Relaxed structures: Li2CdGeSe4

In Li2CdGeSe4, one Cd atom in 5 was replaced by Zn or In. All runs used one cell of 40 atoms, in which the atoms and the lattice relaxed.

Li2CdGeSe4 (I-42m), relaxed in r2SCAN (our DFT code):
{"group": "I-42m", "cell": {"a": 5.81, "c": 11.628}, "sites": [["Cd", "2a", 0, 0, 0], ["Ge", "2b", 0, 0, 0.5], ["Li", "4d", 0, 0.5, 0.25], ["Se", "8i", 0.2269, 0.2269, 0.6256]]}

Li2CdGeSe4 (I-42m), relaxed in PBEsol+D3(BJ)-ATM (our DFT code):
{"group": "I-42m", "cell": {"a": 5.716, "c": 11.289}, "sites": [["Cd", "2a", 0, 0, 0], ["Ge", "2b", 0, 0, 0.5], ["Li", "4d", 0, 0.5, 0.25], ["Se", "8i", 0.2292, 0.2292, 0.6293]]}

Li2CdGeSe4 (I-42m), relaxed in r2SCAN+D3(BJ)-ATM (our DFT code):
{"group": "I-42m", "cell": {"a": 5.785, "c": 11.514}, "sites": [["Cd", "2a", 0, 0, 0], ["Ge", "2b", 0, 0, 0.5], ["Li", "4d", 0, 0.5, 0.25], ["Se", "8i", 0.2272, 0.2272, 0.6267]]}

Zn substituting for Cd in Li2CdGeSe4 (I-42m), 1 in 5, relaxed in r2SCAN (our DFT code):
{"group": "I-4", "cell": {"a": 12.861, "c": 11.716}, "sites": [["Cd", "8g", 0.0963, 0.3028, 0.5014], ["Ge", "2b", 0, 0, 0.5], ["Ge", "8g", 0.1001, 0.2939, 0.0016], ["Li", "2c", 0, 0.5, 0.25], ["Li", "2d", 0, 0.5, 0.75], ["Li", "8g", 0.0979, 0.802, 0.7506], ["Li", "8g", 0.1006, 0.8017, 0.2489], ["Se", "8g", 0.0356, 0.6552, 0.126], ["Se", "8g", 0.0449, 0.1376, 0.3756], ["Se", "8g", 0.0516, 0.1526, 0.8819], ["Se", "8g", 0.07, 0.6438, 0.6264], ["Se", "8g", 0.2386, 0.2522, 0.1265], ["Zn", "2a", 0, 0, 0]]}

Zn substituting for Cd in Li2CdGeSe4 (I-42m), 1 in 5, relaxed in PBE (GPAW):
{"group": "I-4", "cell": {"a": 12.991, "c": 11.839}, "sites": [["Cd", "8g", 0.0967, 0.3025, 0.5013], ["Ge", "2b", 0, 0, 0.5], ["Ge", "8g", 0.1001, 0.2944, 0.0015], ["Li", "2c", 0, 0.5, 0.25], ["Li", "2d", 0, 0.5, 0.75], ["Li", "8g", 0.0979, 0.802, 0.7506], ["Li", "8g", 0.1006, 0.8016, 0.2489], ["Se", "8g", 0.0363, 0.655, 0.1262], ["Se", "8g", 0.0451, 0.1381, 0.3752], ["Se", "8g", 0.0516, 0.1526, 0.8814], ["Se", "8g", 0.0689, 0.6442, 0.6265], ["Se", "8g", 0.239, 0.2521, 0.1268], ["Zn", "2a", 0, 0, 0]]}

Zn substituting for Cd in Li2CdGeSe4 (I-42m), 1 in 5, relaxed in PBEsol+D3(BJ)-ATM (our DFT code):
{"group": "I-4", "cell": {"a": 12.65, "c": 11.395}, "sites": [["Cd", "8g", 0.096, 0.3034, 0.5014], ["Ge", "2b", 0, 0, 0.5], ["Ge", "8g", 0.1004, 0.2935, 0.0019], ["Li", "2c", 0, 0.5, 0.25], ["Li", "2d", 0, 0.5, 0.75], ["Li", "8g", 0.0966, 0.8022, 0.7499], ["Li", "8g", 0.1015, 0.8015, 0.2495], ["Se", "8g", 0.0366, 0.655, 0.1298], ["Se", "8g", 0.0451, 0.1392, 0.3722], ["Se", "8g", 0.0515, 0.1511, 0.8786], ["Se", "8g", 0.0691, 0.644, 0.6296], ["Se", "8g", 0.2401, 0.2506, 0.1302], ["Zn", "2a", 0, 0, 0]]}

Zn substituting for Cd in Li2CdGeSe4 (I-42m), 1 in 5, relaxed in r2SCAN+D3(BJ)-ATM (our DFT code):
{"group": "I-4", "cell": {"a": 12.804, "c": 11.608}, "sites": [["Cd", "8g", 0.0962, 0.3029, 0.5015], ["Ge", "2b", 0, 0, 0.5], ["Ge", "8g", 0.1001, 0.2939, 0.0017], ["Li", "2c", 0, 0.5, 0.25], ["Li", "2d", 0, 0.5, 0.75], ["Li", "8g", 0.0977, 0.802, 0.7505], ["Li", "8g", 0.1007, 0.8016, 0.249], ["Se", "8g", 0.0357, 0.6552, 0.127], ["Se", "8g", 0.045, 0.1378, 0.3746], ["Se", "8g", 0.0516, 0.1524, 0.881], ["Se", "8g", 0.0699, 0.6438, 0.6274], ["Se", "8g", 0.2388, 0.252, 0.1275], ["Zn", "2a", 0, 0, 0]]}

In substituting for Cd in Li2CdGeSe4 (I-42m), 1 in 5, relaxed in r2SCAN (our DFT code):
{"group": "I-4", "cell": {"a": 13.032, "c": 11.655}, "sites": [["Cd", "8g", 0.0995, 0.2999, 0.5014], ["Ge", "2b", 0, 0, 0.5], ["Ge", "8g", 0.1005, 0.3016, 0.003], ["In", "2a", 0, 0, 0], ["Li", "2c", 0, 0.5, 0.25], ["Li", "2d", 0, 0.5, 0.75], ["Li", "8g", 0.099, 0.7995, 0.2512], ["Li", "8g", 0.1009, 0.8012, 0.7478], ["Se", "8g", 0.0381, 0.6541, 0.1261], ["Se", "8g", 0.0451, 0.137, 0.3755], ["Se", "8g", 0.0537, 0.1611, 0.8757], ["Se", "8g", 0.0641, 0.6454, 0.6265], ["Se", "8g", 0.2373, 0.2538, 0.1272]]}

In substituting for Cd in Li2CdGeSe4 (I-42m), 1 in 5, relaxed in PBE (GPAW):
{"group": "I-4", "cell": {"a": 13.153, "c": 11.782}, "sites": [["Cd", "8g", 0.0994, 0.3, 0.5012], ["Ge", "2b", 0, 0, 0.5], ["Ge", "8g", 0.1006, 0.3016, 0.0031], ["In", "2a", 0, 0, 0], ["Li", "2c", 0, 0.5, 0.25], ["Li", "2d", 0, 0.5, 0.75], ["Li", "8g", 0.099, 0.7995, 0.2513], ["Li", "8g", 0.1009, 0.8012, 0.7477], ["Se", "8g", 0.0386, 0.6539, 0.1265], ["Se", "8g", 0.0454, 0.1376, 0.3751], ["Se", "8g", 0.0536, 0.1608, 0.8753], ["Se", "8g", 0.0635, 0.6456, 0.6267], ["Se", "8g", 0.2381, 0.2535, 0.1275]]}

In substituting for Cd in Li2CdGeSe4 (I-42m), 1 in 5, relaxed in PBEsol+D3(BJ)-ATM (our DFT code):
{"group": "I-4", "cell": {"a": 12.843, "c": 11.279}, "sites": [["Cd", "8g", 0.0996, 0.2998, 0.5013], ["Ge", "2b", 0, 0, 0.5], ["Ge", "8g", 0.1007, 0.3022, 0.0031], ["In", "2a", 0, 0, 0], ["Li", "2c", 0, 0.5, 0.25], ["Li", "2d", 0, 0.5, 0.75], ["Li", "8g", 0.0992, 0.7996, 0.2508], ["Li", "8g", 0.1005, 0.8013, 0.748], ["Se", "8g", 0.0395, 0.6535, 0.1297], ["Se", "8g", 0.0454, 0.1383, 0.3716], ["Se", "8g", 0.0538, 0.1613, 0.8717], ["Se", "8g", 0.0624, 0.6461, 0.6304], ["Se", "8g", 0.2386, 0.2533, 0.1311]]}

In substituting for Cd in Li2CdGeSe4 (I-42m), 1 in 5, relaxed in r2SCAN+D3(BJ)-ATM (our DFT code):
{"group": "I-4", "cell": {"a": 12.979, "c": 11.538}, "sites": [["Cd", "8g", 0.0995, 0.2999, 0.5015], ["Ge", "2b", 0, 0, 0.5], ["Ge", "8g", 0.1005, 0.3017, 0.003], ["In", "2a", 0, 0, 0], ["Li", "2c", 0, 0.5, 0.25], ["Li", "2d", 0, 0.5, 0.75], ["Li", "8g", 0.099, 0.7995, 0.2511], ["Li", "8g", 0.1008, 0.8012, 0.7479], ["Se", "8g", 0.0383, 0.654, 0.1271], ["Se", "8g", 0.0452, 0.1371, 0.3744], ["Se", "8g", 0.0537, 0.1612, 0.8747], ["Se", "8g", 0.0639, 0.6455, 0.6276], ["Se", "8g", 0.2374, 0.2537, 0.1283]]}
